Relaxed structures: BaMg2Bi2

The amount of Sn in BaMg2Bi2 was varied, by putting it in place of one Bi atom in cells of 30, 15 and 10 atoms. In each cell the atoms and the lattice relaxed.

BaMg2Bi2 (P-3m1), relaxed in r2SCAN (VASP):
{"group": "P-3m1", "cell": {"a": 4.877, "c": 8.295}, "sites": [["Ba", "1a", 0, 0, 0], ["Bi", "2d", "1/3", "2/3", 0.2658], ["Mg", "2d", "1/3", "2/3", 0.6217]]}

BaMg2Bi2 (P-3m1), relaxed in PBE (SIESTA):
{"group": "P-3m1", "cell": {"a": 4.937, "c": 8.309}, "sites": [["Ba", "1a", 0, 0, 0], ["Bi", "2d", "1/3", "2/3", 0.2614], ["Mg", "2d", "1/3", "2/3", 0.6228]]}

Sn substituting for Bi in BaMg2Bi2 (P-3m1), 8.33% Sn, relaxed in r2SCAN (VASP):
{"group": "P31m", "cell": {"a": 8.438, "c": 16.583}, "sites": [["Ba", "3c", 0, 0.6675, 0.4993], ["Ba", "3c", 0, 0.669, 0.0024], ["Bi", "1a", 0, 0, 0.6335], ["Bi", "2b", "1/3", "2/3", 0.1341], ["Bi", "2b", "1/3", "2/3", 0.6328], ["Bi", "3c", 0, 0.333, 0.3674], ["Bi", "3c", 0, 0.3341, 0.8673], ["Mg", "1a", 0, 0, 0.3059], ["Mg", "1a", 0, 0, 0.8118], ["Mg", "2b", "1/3", "2/3", 0.3107], ["Mg", "2b", "1/3", "2/3", 0.8113], ["Mg", "3c", 0, 0.3241, 0.1874], ["Mg", "3c", 0, 0.3337, 0.6894], ["Sn", "1a", 0, 0, 0.131]]}

Sn substituting for Bi in BaMg2Bi2 (P-3m1), 8.33% Sn, relaxed in PBEsol (VASP):
{"group": "P31m", "cell": {"a": 8.396, "c": 16.308}, "sites": [["Ba", "3c", 0, 0.6675, 0.4993], ["Ba", "3c", 0, 0.6688, 0.0026], ["Bi", "1a", 0, 0, 0.6313], ["Bi", "2b", "1/3", "2/3", 0.1319], ["Bi", "2b", "1/3", "2/3", 0.6305], ["Bi", "3c", 0, 0.3328, 0.3697], ["Bi", "3c", 0, 0.3341, 0.87], ["Mg", "1a", 0, 0, 0.3061], ["Mg", "1a", 0, 0, 0.8129], ["Mg", "2b", "1/3", "2/3", 0.3115], ["Mg", "2b", "1/3", "2/3", 0.8122], ["Mg", "3c", 0, 0.3237, 0.1861], ["Mg", "3c", 0, 0.3337, 0.6888], ["Sn", "1a", 0, 0, 0.1281]]}

Sn substituting for Bi in BaMg2Bi2 (P-3m1), 8.33% Sn, relaxed in PBE (SIESTA):
{"group": "P31m", "cell": {"a": 8.541, "c": 16.6}, "sites": [["Ba", "3c", 0, 0.6674, 0.4992], ["Ba", "3c", 0, 0.6694, 0.0029], ["Bi", "1a", 0, 0, 0.6313], ["Bi", "2b", "1/3", "2/3", 0.132], ["Bi", "2b", "1/3", "2/3", 0.6307], ["Bi", "3c", 0, 0.3329, 0.3695], ["Bi", "3c", 0, 0.3343, 0.8699], ["Mg", "1a", 0, 0, 0.3059], ["Mg", "1a", 0, 0, 0.8123], ["Mg", "2b", "1/3", "2/3", 0.3112], ["Mg", "2b", "1/3", "2/3", 0.8118], ["Mg", "3c", 0, 0.323, 0.1862], ["Mg", "3c", 0, 0.3335, 0.6892], ["Sn", "1a", 0, 0, 0.1285]]}

Sn substituting for Bi in BaMg2Bi2 (P-3m1), 16.7% Sn, relaxed in r2SCAN (VASP):
{"group": "P31m", "cell": {"a": 8.41, "c": 8.337}, "sites": [["Ba", "3c", 0, 0.6687, 0.0022], ["Bi", "2b", "1/3", "2/3", 0.2685], ["Bi", "3c", 0, 0.3334, 0.7348], ["Mg", "1a", 0, 0, 0.6121], ["Mg", "2b", "1/3", "2/3", 0.6212], ["Mg", "3c", 0, 0.3259, 0.3781], ["Sn", "1a", 0, 0, 0.2633]]}

Sn substituting for Bi in BaMg2Bi2 (P-3m1), 16.7% Sn, relaxed in PBEsol (VASP):
{"group": "P31m", "cell": {"a": 8.365, "c": 8.2}, "sites": [["Ba", "3c", 0, 0.668, 0.0025], ["Bi", "2b", "1/3", "2/3", 0.2642], ["Bi", "3c", 0, 0.333, 0.7398], ["Mg", "1a", 0, 0, 0.6129], ["Mg", "2b", "1/3", "2/3", 0.623], ["Mg", "3c", 0, 0.3254, 0.376], ["Sn", "1a", 0, 0, 0.2576]]}

Sn substituting for Bi in BaMg2Bi2 (P-3m1), 16.7% Sn, relaxed in PBE (SIESTA):
{"group": "P31m", "cell": {"a": 8.507, "c": 8.341}, "sites": [["Ba", "3c", 0, 0.6685, 0.9973], ["Bi", "2b", "1/3", "2/3", 0.7354], ["Bi", "3c", 0, 0.3331, 0.2602], ["Mg", "1a", 0, 0, 0.3887], ["Mg", "2b", "1/3", "2/3", 0.3773], ["Mg", "3c", 0, 0.3245, 0.6237], ["Sn", "1a", 0, 0, 0.7423]]}

Sn substituting for Bi in BaMg2Bi2 (P-3m1), 25% Sn, relaxed in r2SCAN (VASP):
10
Lattice="4.8327 0 0 -2.4163 4.1852 0 0 0 16.8239" pbc="T T T"
Sn 0 2.79 2.251
Mg 2.416 1.395 3.251
Mg 0 2.79 5.172
Bi 2.416 1.395 6.201
Ba 0 0 8.429
Bi 0 2.79 10.655
Mg 2.416 1.395 11.602
Mg 0 2.79 13.612
Bi 2.416 1.395 14.56
Ba 0 0 16.799

Sn substituting for Bi in BaMg2Bi2 (P-3m1), 25% Sn, relaxed in PBEsol (VASP):
10
Lattice="4.8009 0 0 -2.4004 4.1577 0 0 0 16.5835" pbc="T T T"
Sn 0 2.772 2.178
Mg 2.4 1.386 3.181
Mg 0 2.772 5.094
Bi 2.4 1.386 6.148
Ba 0 0 8.3
Bi 0 2.772 10.468
Mg 2.4 1.386 11.438
Mg 0 2.772 13.429
Bi 2.4 1.386 14.4
Ba 0 0 16.574

Sn substituting for Bi in BaMg2Bi2 (P-3m1), 25% Sn, relaxed in PBE (SIESTA):
10
Lattice="4.884 0 0 -2.442 4.2297 0 0 0 16.8539" pbc="T T T"
Sn 0 2.82 2.221
Mg 2.442 1.41 3.231
Mg 0 2.82 5.173
Bi 2.442 1.41 6.248
Ba 0 0 8.432
Bi 0 2.82 10.639
Mg 2.442 1.41 11.623
Mg 0 2.82 13.646
Bi 2.442 1.41 14.635
Ba 0 0 16.85
